Relaxed structures: NaAlO2

One point defect at a time was put into strained NaAlO2: O vacancy; Na vacancy; Al vacancy. The perfect cell has 28 atoms. Its lattice was held, and the atoms relaxed.

A neutral Na vacancy in NaAlO2 (R-3m), under +1.2% of biaxial strain in the (0001) plane (on the ordered crystal's own axes), 28-atom cell, spin-polarized, relaxed in PBE (GPAW):
{"group": "R-3", "cell": {"a": 7.764, "c": 16.044}, "sites": [["Al", "3b", 0, 0, 0.5], ["Al", "18f", 0.049, 0.8124, 0.1658], ["Na", "18f", 0.0575, 0.8058, 0.6669], ["O", "6c", 0, 0, 0.2299], ["O", "18f", 0.0468, 0.8097, 0.437], ["O", "18f", 0.0477, 0.8076, 0.8934]]}
